Relaxed structures: SiSn

In SiSn, every Si atom was replaced by V, Hf or Pb. Each began in the structure of SiSn, and the atoms and the lattice relaxed within its symmetry.

SiSn (R-3m), relaxed in r2SCAN (our DFT code):
{"group": "R-3m", "cell": {"a": 4.254, "c": 41.66}, "sites": [["Si", "6c", 0, 0, 0.0282], ["Si", "6c", 0, 0, 0.2217], ["Sn", "6c", 0, 0, 0.2842], ["Sn", "6c", 0, 0, 0.4659]]}

SiSn (R-3m), relaxed in TPSS (VASP):
{"group": "R-3m", "cell": {"a": 4.283, "c": 41.909}, "sites": [["Si", "6c", 0, 0, 0.028], ["Si", "6c", 0, 0, 0.2217], ["Sn", "6c", 0, 0, 0.2843], ["Sn", "6c", 0, 0, 0.4659]]}

SiSn (R-3m), relaxed in HSE06 (our DFT code):
{"group": "R-3m", "cell": {"a": 4.248, "c": 41.593}, "sites": [["Si", "6c", 0, 0, 0.0282], ["Si", "6c", 0, 0, 0.2217], ["Sn", "6c", 0, 0, 0.2842], ["Sn", "6c", 0, 0, 0.4659]]}

PbSn (R-3m), relaxed in r2SCAN (our DFT code):
{"group": "R-3m", "cell": {"a": 4.785, "c": 46.863}, "sites": [["Pb", "6c", 0, 0, 0.0321], ["Pb", "6c", 0, 0, 0.218], ["Sn", "6c", 0, 0, 0.2805], ["Sn", "6c", 0, 0, 0.4697]]}

PbSn (R-3m), relaxed in PBEsol (our DFT code):
{"group": "R-3m", "cell": {"a": 4.759, "c": 46.649}, "sites": [["Pb", "6c", 0, 0, 0.0321], ["Pb", "6c", 0, 0, 0.218], ["Sn", "6c", 0, 0, 0.2805], ["Sn", "6c", 0, 0, 0.4696]]}

PbSn (R-3m), relaxed in TPSS (VASP):
{"group": "R-3m", "cell": {"a": 4.821, "c": 47.238}, "sites": [["Pb", "6c", 0, 0, 0.0321], ["Pb", "6c", 0, 0, 0.218], ["Sn", "6c", 0, 0, 0.2805], ["Sn", "6c", 0, 0, 0.4697]]}

PbSn (R-3m), relaxed in HSE06 (our DFT code):
{"group": "R-3m", "cell": {"a": 4.774, "c": 46.733}, "sites": [["Pb", "6c", 0, 0, 0.0321], ["Pb", "6c", 0, 0, 0.218], ["Sn", "6c", 0, 0, 0.2805], ["Sn", "6c", 0, 0, 0.4696]]}

VSn (R-3m), held on the lattice of SiSn, spin-polarized, relaxed in r2SCAN (our DFT code):
{"group": "R-3m", "cell": {"a": 4.256, "c": 41.617}, "sites": [["Sn", "6c", 0, 0, 0.2965], ["Sn", "6c", 0, 0, 0.4665], ["V", "6c", 0, 0, 0.0214], ["V", "6c", 0, 0, 0.2313]]}

VSn (R-3m), held on the lattice of SiSn, spin-polarized, relaxed in PBEsol (our DFT code):
{"group": "R-3m", "cell": {"a": 4.243, "c": 41.447}, "sites": [["Sn", "6c", 0, 0, 0.2871], ["Sn", "6c", 0, 0, 0.4672], ["V", "6c", 0, 0, 0.0209], ["V", "6c", 0, 0, 0.2241]]}
